Relaxed structures: LaAlGeO5

One point defect at a time was put into LaAlGeO5: O vacancy (next to 1 Ge); Al vacancy; Ge vacancy. The perfect cell has 48 atoms. Its lattice was held, and the atoms relaxed.

A neutral O vacancy (next to 1 Ge) in LaAlGeO5 (C2/c), 48-atom cell, relaxed in r2SCAN:
47
Lattice="0.8662 -4.4552 6.4462 0.8662 4.4552 6.4462 -10.0148 4.4552 -0.0391" pbc="T T T"
Al -9.722 4.309 0.062
O -7.99 3.765 0.436
La -3.95 1.574 1.516
O -0.586 -0.625 1.591
Ge -7.162 2.831 1.849
O -1.67 1.767 2.549
Al -1.257 0.002 3.19
O -5.953 0.607 3.61
O -9.38 4.989 3.644
O -4.069 2.741 3.825
O -0.849 -1.758 3.877
Ge -5.191 1.73 4.716
O -1.881 0.621 4.825
La -1.735 2.952 4.814
O -5.187 5.022 4.765
Ge -8.543 6.043 4.752
La -8.663 2.827 4.888
O -3.069 -1.649 5.707
O -6.293 2.699 5.67
O 0.481 2.621 5.812
O -7.689 5.016 5.879
O -4.453 0.725 5.981
Al -2.68 0.129 6.363
Al -5.858 4.471 6.403
O -0.383 -0.714 6.842
O -3.98 3.823 6.91
O -8.583 1.668 7.139
O -2.046 1.811 7.073
O -5.406 6.179 7.121
La -6.255 1.559 7.91
O -3.155 -0.485 8.019
O -6.524 3.821 7.987
Ge 0.329 -1.745 8.063
La 0.244 1.492 8.062
Ge -3.074 2.853 8.051
O -7.562 6.151 8.984
O -4.085 1.829 9.062
O -2.231 3.931 9.132
O 1.019 -0.681 9.298
Al -7.155 4.405 9.602
Al -3.428 0.134 9.704
O -1.715 0.661 10.053
O -6.642 2.616 10.22
Ge -1.088 1.762 11.294
O -7.657 4.94 11.291
La -4.544 2.936 11.408
O -0.443 0.717 12.519

A neutral O vacancy (next to 1 Ge) in LaAlGeO5 (C2/c), 48-atom cell, relaxed in PBEsol:
47
Lattice="0.8551 -4.4492 6.4341 0.8551 4.4492 6.4341 -9.9785 4.4492 -0.0267" pbc="T T T"
Al -9.853 4.396 0.008
O -8.035 3.826 0.423
O -0.618 -0.612 1.589
La -4.033 1.55 1.616
Ge -7.144 2.902 1.791
O -1.719 1.773 2.56
Al -1.278 -0.009 3.18
O -5.918 0.604 3.6
O -9.294 5 3.589
O -0.823 -1.779 3.844
O -4.085 2.719 3.859
O -5.27 5.013 4.734
O -1.854 0.586 4.822
Ge -5.171 1.686 4.785
La -8.602 2.846 4.828
La -1.797 2.902 4.836
Ge -8.51 6.062 4.755
O -6.293 2.677 5.712
O -2.986 -1.759 5.777
O 0.43 2.647 5.764
O -7.749 5 5.946
O -4.41 0.656 6.012
Al -2.49 0.019 6.43
Al -5.871 4.475 6.389
O -3.897 3.843 6.835
O -0.565 -0.644 6.853
O -8.634 1.758 7.086
O -1.996 1.781 7.089
O -5.407 6.201 7.058
La -6.34 1.55 7.94
Ge 0.231 -1.688 8.044
O -3.14 -0.543 8.05
La 0.313 1.53 8.004
Ge -3.073 2.825 8.022
O -6.449 3.827 7.994
O -4.116 1.806 9.023
O -7.51 6.185 8.969
O 1.003 -0.627 9.234
O -2.283 3.907 9.166
Al -7.079 4.436 9.594
Al -3.463 0.114 9.702
O -1.744 0.602 10.114
O -6.588 2.641 10.232
O -7.617 4.995 11.243
Ge -1.002 1.688 11.303
La -4.446 2.938 11.348
O -0.204 0.627 12.446

A neutral Al vacancy in LaAlGeO5 (C2/c), 48-atom cell, spin-polarized, relaxed in r2SCAN:
{"group": "P-1", "cell": {"a": 7.884, "b": 7.884, "c": 10.961, "alpha": 97.26, "beta": 109.45, "gamma": 111.18}, "sites": [["Al", "1b", 0, 0, 0.5], ["Al", "2i", 0.3259, 0.3063, 0.1627], ["Al", "2i", 0.344, 0.8353, 0.6539], ["Ge", "2i", 0.1591, 0.9282, 0.923], ["Ge", "2i", 0.2148, 0.4339, 0.7276], ["Ge", "2i", 0.4636, 0.2251, 0.5757], ["La", "2i", 0.1324, 0.4152, 0.3771], ["La", "2i", 0.1634, 0.8878, 0.2508], ["La", "2i", 0.4443, 0.7273, 0.0651], ["O", "2i", 0.046, 0.4547, 0.7913], ["O", "2i", 0.0894, 0.163, 0.192], ["O", "2i", 0.1051, 0.8473, 0.582], ["O", "2i", 0.1306, 0.1881, 0.6686], ["O", "2i", 0.1764, 0.804, 0.042], ["O", "2i", 0.1889, 0.5652, 0.611], ["O", "2i", 0.2214, 0.1225, 0.4528], ["O", "2i", 0.2284, 0.1726, 0.9817], ["O", "2i", 0.2527, 0.5035, 0.1637], ["O", "2i", 0.3241, 0.9083, 0.8524], ["O", "2i", 0.3472, 0.7838, 0.4749], ["O", "2i", 0.4298, 0.1731, 0.2523], ["O", "2i", 0.4475, 0.5319, 0.8645], ["O", "2i", 0.4746, 0.5327, 0.3662], ["O", "2i", 0.4911, 0.1054, 0.7002]]}

A neutral Al vacancy in LaAlGeO5 (C2/c), 48-atom cell, spin-polarized, relaxed in PBEsol (doubtful):
{"group": "P-1", "cell": {"a": 7.869, "b": 7.869, "c": 10.926, "alpha": 97.41, "beta": 109.36, "gamma": 111.14}, "sites": [["Al", "1b", 0, 0, 0.5], ["Al", "2i", 0.3263, 0.3043, 0.1609], ["Al", "2i", 0.3393, 0.8347, 0.6554], ["Ge", "2i", 0.1607, 0.9248, 0.922], ["Ge", "2i", 0.212, 0.4338, 0.7283], ["Ge", "2i", 0.4624, 0.222, 0.5726], ["La", "2i", 0.1352, 0.4173, 0.3785], ["La", "2i", 0.1628, 0.8873, 0.2494], ["La", "2i", 0.459, 0.7291, 0.0782], ["O", "2i", 0.0345, 0.4496, 0.7866], ["O", "2i", 0.0902, 0.1644, 0.1915], ["O", "2i", 0.0981, 0.8413, 0.5779], ["O", "2i", 0.141, 0.1878, 0.6754], ["O", "2i", 0.1859, 0.8025, 0.043], ["O", "2i", 0.186, 0.565, 0.6106], ["O", "2i", 0.2187, 0.1174, 0.4491], ["O", "2i", 0.2265, 0.1712, 0.9795], ["O", "2i", 0.2715, 0.5115, 0.1788], ["O", "2i", 0.3236, 0.9108, 0.8457], ["O", "2i", 0.343, 0.7817, 0.4743], ["O", "2i", 0.4297, 0.1728, 0.2539], ["O", "2i", 0.4449, 0.5385, 0.8687], ["O", "2i", 0.4868, 0.535, 0.374], ["O", "2i", 0.4912, 0.1024, 0.6979]]}

A neutral Ge vacancy in LaAlGeO5 (C2/c), 48-atom cell, relaxed in r2SCAN:
{"group": "C2", "cell": {"a": 13.008, "b": 8.91, "c": 11.169, "beta": 117.35}, "sites": [["Al", "4c", 0.0999, 0.408, 0.4385], ["Al", "4c", 0.1023, 0.9263, 0.9509], ["Al", "4c", 0.2473, 0.9213, 0.735], ["Ge", "2b", 0, 0.1038, 0.5], ["Ge", "4c", 0.1621, 0.6157, 0.8356], ["Ge", "4c", 0.1695, 0.7198, 0.3467], ["La", "2a", 0, 0.5813, 0], ["La", "2b", 0, 0.7365, 0.5], ["La", "4c", 0.1509, 0.0831, 0.2963], ["La", "4c", 0.1564, 0.2516, 0.8248], ["O", "2a", 0, 0.8506, 0], ["O", "2b", 0, 0.475, 0.5], ["O", "4c", 0.0236, 0.215, 0.3874], ["O", "4c", 0.0381, 0.099, 0.8721], ["O", "4c", 0.0432, 0.4959, 0.7783], ["O", "4c", 0.0491, 0.8351, 0.3018], ["O", "4c", 0.1172, 0.9853, 0.5871], ["O", "4c", 0.156, 0.7232, 0.9636], ["O", "4c", 0.1646, 0.3477, 0.3324], ["O", "4c", 0.1695, 0.6017, 0.4719], ["O", "4c", 0.1762, 0.3935, 0.0652], ["O", "4c", 0.1802, 0.6152, 0.2194], ["O", "4c", 0.181, 0.7244, 0.7176], ["O", "4c", 0.2064, 0.9674, 0.8735], ["O", "4c", 0.2111, 0.3412, 0.6084], ["O", "4c", 0.2173, 0.9907, 0.1163]]}

A neutral Ge vacancy in LaAlGeO5 (C2/c), 48-atom cell, relaxed in PBEsol:
{"group": "C2", "cell": {"a": 12.981, "b": 8.898, "c": 11.149, "beta": 117.51}, "sites": [["Al", "4c", 0.0967, 0.411, 0.4339], ["Al", "4c", 0.0998, 0.9238, 0.9473], ["Al", "4c", 0.2474, 0.9214, 0.7354], ["Ge", "2b", 0, 0.1046, 0.5], ["Ge", "4c", 0.1616, 0.6122, 0.8341], ["Ge", "4c", 0.1689, 0.7229, 0.345], ["La", "2a", 0, 0.5808, 0], ["La", "2b", 0, 0.7378, 0.5], ["La", "4c", 0.1516, 0.0838, 0.2975], ["La", "4c", 0.1574, 0.2502, 0.8272], ["O", "2a", 0, 0.8463, 0], ["O", "2b", 0, 0.4783, 0.5], ["O", "4c", 0.0222, 0.2153, 0.385], ["O", "4c", 0.0371, 0.0998, 0.8718], ["O", "4c", 0.0408, 0.4923, 0.7742], ["O", "4c", 0.0456, 0.8372, 0.296], ["O", "4c", 0.1175, 0.983, 0.5843], ["O", "4c", 0.1554, 0.7199, 0.9632], ["O", "4c", 0.1633, 0.3469, 0.3304], ["O", "4c", 0.1683, 0.605, 0.4714], ["O", "4c", 0.1763, 0.3957, 0.0622], ["O", "4c", 0.1807, 0.6164, 0.2178], ["O", "4c", 0.1816, 0.7235, 0.7168], ["O", "4c", 0.2059, 0.9678, 0.8738], ["O", "4c", 0.2109, 0.3453, 0.6076], ["O", "4c", 0.2166, 0.9871, 0.1168]]}
